Relaxed structures: Sn

Hydrostatic pressure was applied to Sn. The atoms and the lattice relaxed at each pressure.

Sn (Pm-3m), at 2 GPa, relaxed in PBEsol (GPAW):
{"group": "Pm-3m", "cell": {"a": 2.993}, "sites": [["Sn", "1b", 0.5, 0.5, 0.5]]}

Sn (Pm-3m), at 4 GPa, relaxed in PBEsol (GPAW):
{"group": "Pm-3m", "cell": {"a": 2.965}, "sites": [["Sn", "1b", 0.5, 0.5, 0.5]]}

Sn (Pm-3m), at 8 GPa, relaxed in PBEsol (GPAW):
{"group": "Pm-3m", "cell": {"a": 2.918}, "sites": [["Sn", "1b", 0.5, 0.5, 0.5]]}
